Relaxed structures: Ba2Bi2S5

In Ba2Bi2S5, a fraction x of the Ba atoms was replaced by Sr. Every composition used one cell of 9 atoms with 2 of these sites, and the atoms and the lattice relaxed.

Ba2Bi2S5 (C2/m), relaxed in AM05 (SIESTA):
{"group": "C2/m", "cell": {"a": 14.598, "b": 5.363, "c": 8.507, "beta": 124.91}, "sites": [["Ba", "4i", 0.1192, 0.5, 0.2669], ["Bi", "4i", 0.1117, 0, 0.8073], ["S", "2a", 0, 0, 0], ["S", "4i", 0.122, 0, 0.4892], ["S", "4i", 0.1451, 0.5, 0.9197]]}

BaSrBi2S5 (Cm), relaxed in PBEsol (our DFT code):
{"group": "Cm", "cell": {"a": 14.31, "b": 5.262, "c": 8.381, "beta": 125.33}, "sites": [["Ba", "2a", 0.1207, 0.5, 0.2701], ["Bi", "2a", 0.1104, 0, 0.8049], ["Bi", "2a", 0.3886, 0.5, 0.1902], ["S", "2a", 0.1295, 0, 0.4974], ["S", "2a", 0.1404, 0.5, 0.9156], ["S", "2a", 0.3563, 0, 0.076], ["S", "2a", 0.3785, 0.5, 0.5144], ["S", "2a", 0.4926, 0.5, 0.9911], ["Sr", "2a", 0.383, 0, 0.7403]]}

BaSrBi2S5 (Cm), relaxed in AM05 (SIESTA):
{"group": "Cm", "cell": {"a": 14.479, "b": 5.304, "c": 8.48, "beta": 125.28}, "sites": [["Ba", "2a", 0.1206, 0.5, 0.2711], ["Bi", "2a", 0.111, 0, 0.8043], ["Bi", "2a", 0.388, 0.5, 0.191], ["S", "2a", 0.1294, 0, 0.4963], ["S", "2a", 0.1408, 0.5, 0.9202], ["S", "2a", 0.356, 0, 0.0717], ["S", "2a", 0.3785, 0.5, 0.515], ["S", "2a", 0.4924, 0.5, 0.9905], ["Sr", "2a", 0.3833, 0, 0.7399]]}

Sr2Bi2S5 (C2/m), relaxed in PBEsol (our DFT code):
{"group": "C2/m", "cell": {"a": 14.172, "b": 5.204, "c": 8.346, "beta": 125.69}, "sites": [["Bi", "4i", 0.1101, 0, 0.8058], ["S", "2a", 0, 0, 0], ["S", "4i", 0.1286, 0, 0.4916], ["S", "4i", 0.1397, 0.5, 0.9247], ["Sr", "4i", 0.1183, 0.5, 0.264]]}

Sr2Bi2S5 (C2/m), relaxed in AM05 (SIESTA):
{"group": "C2/m", "cell": {"a": 14.337, "b": 5.245, "c": 8.442, "beta": 125.66}, "sites": [["Bi", "4i", 0.1107, 0, 0.805], ["S", "2a", 0, 0, 0], ["S", "4i", 0.1285, 0, 0.4905], ["S", "4i", 0.1398, 0.5, 0.9284], ["Sr", "4i", 0.1181, 0.5, 0.2643]]}
